Relaxed structures: Ni12In2AlGa

Biaxial strain was applied to Ni12In2AlGa in the (001) plane. Positive strain is tensile. The atoms and the rest of the lattice relaxed, so that the only stress is the imposed one.

Ni12In2AlGa (I4/mmm), -0.8% biaxial strain in the (001) plane, spin-polarized, relaxed in PBEsol (VASP):
{"group": "I4/mmm", "cell": {"a": 5.08, "c": 14.456}, "sites": [["Al", "2b", 0, 0, 0.5], ["Ga", "2a", 0, 0, 0], ["In", "4e", 0, 0, 0.2505], ["Ni", "4c", 0, 0.5, 0], ["Ni", "4d", 0, 0.5, 0.25], ["Ni", "16m", 0.2499, 0.2499, 0.3823]]}

Ni12In2AlGa (I4/mmm), -1.6% biaxial strain in the (001) plane, spin-polarized, relaxed in PBEsol (VASP):
{"group": "I4/mmm", "cell": {"a": 5.039, "c": 14.608}, "sites": [["Al", "2b", 0, 0, 0.5], ["Ga", "2a", 0, 0, 0], ["In", "4e", 0, 0, 0.2505], ["Ni", "4c", 0, 0.5, 0], ["Ni", "4d", 0, 0.5, 0.25], ["Ni", "16m", 0.2499, 0.2499, 0.3822]]}

Ni12In2AlGa (I4/mmm), -2.4% biaxial strain in the (001) plane, spin-polarized, relaxed in PBEsol (VASP):
{"group": "I4/mmm", "cell": {"a": 4.998, "c": 14.757}, "sites": [["Al", "2b", 0, 0, 0.5], ["Ga", "2a", 0, 0, 0], ["In", "4e", 0, 0, 0.2504], ["Ni", "4c", 0, 0.5, 0], ["Ni", "4d", 0, 0.5, 0.25], ["Ni", "16m", 0.2499, 0.2499, 0.382]]}

Ni12In2AlGa (I4/mmm), -2.4% biaxial strain in the (001) plane, other dimensions held, spin-polarized, relaxed in PBEsol (VASP):
{"group": "I4/mmm", "cell": {"a": 4.998, "c": 14.3}, "sites": [["Al", "2b", 0, 0, 0.5], ["Ga", "2a", 0, 0, 0], ["In", "4e", 0, 0, 0.2504], ["Ni", "4c", 0, 0.5, 0], ["Ni", "4d", 0, 0.5, 0.25], ["Ni", "16m", 0.2499, 0.2499, 0.382]]}
